Crystal record: Au3In2 (R-3m)

This crystal was derived from Au3In2 (P-3m1) by relaxing it anew from a structure of space group R-3m.

Method
r2SCAN: meta-GGA DFT (VASP), gave the structure
PBEsol: plane-wave DFT (Quantum ESPRESSO), relaxed for itself
RPA@r2SCAN: random-phase approximation (VASP), at the r2SCAN geometry

Computing times, on virtual CPUs of a shared Intel Xeon server
Method | k-points | One run
r2SCAN (VASP) | 10×10×10 | not given
r2SCAN (GPAW) | 10×10×10 | 9.9 min on 8 CPUs
PBEsol (Quantum ESPRESSO) | 10×10×10 | not given
rSCAN (VASP) | 10×10×10 | not given
r2SCAN-L (VASP) | 10×10×10 | not given
HSE06 (VASP) | 10×10×10 | not given
RPA@r2SCAN (VASP) | n/a | not given
One run is the wall time to compute the 5-atom cell from scratch, at fixed geometry with those k-points, plus any analysis of its bands, orbitals and charges, which differs between methods. HSE06 (VASP) takes its exact exchange from every second k-point along each axis. The RPA's time for a cell covers about twenty starts of its program, on the primitive cell and several k-meshes, which count as one run.

A machine-learned potential finds that this structure, once disturbed, distorts and gains at least 46 meV per atom. The RPA's numerical error is about 5 meV per atom in a crystal with a clear gap and 15 in one without, or at times three times that, so it doesn't resolve smaller differences. The density of states is a broadened average over interpolated bands, and can be 20% or more from the value at the Fermi level itself.

Structure
The crystal is trigonal (R-3m). Its primitive cell in fractional coordinates:
a, b, c = 3.959, 3.959, 8.512 Å; α, β, γ = 90°, 103.45°, 120°
In 0.8047 0.4023 0.207
In 0.1953 0.5977 0.793
Au 0 0 0
Au 0.3977 0.1988 0.5965
Au 0.6023 0.8012 0.4035

Stability
At 0 K, the machine-learned potential PET-MAD-S 1.6 finds almost no stiffness against one strain. In r2SCAN another structure, of space group P-3m1, lies 56 meV/atom lower. In RPA@r2SCAN (VASP), at the r2SCAN geometry, another structure, of space group P-3m1, lies 80 meV/atom lower.

Properties
Property | r2SCAN | PBEsol | RPA@r2SCAN
Formation energy (eV/atom) | −0.161 | −0.075 | −0.068
Volume per atom (Å³) | 22.26 | 21.49 | n/a
Density of states at E_F (states/eV per atom) | 0.32 | 0.34 | n/a

It has no band gap in r2SCAN. It has none in HSE06 either.

Experiment
A sample of this composition has been made, with a cell that fits P-3m1 (quoted by Yu et al., 2025).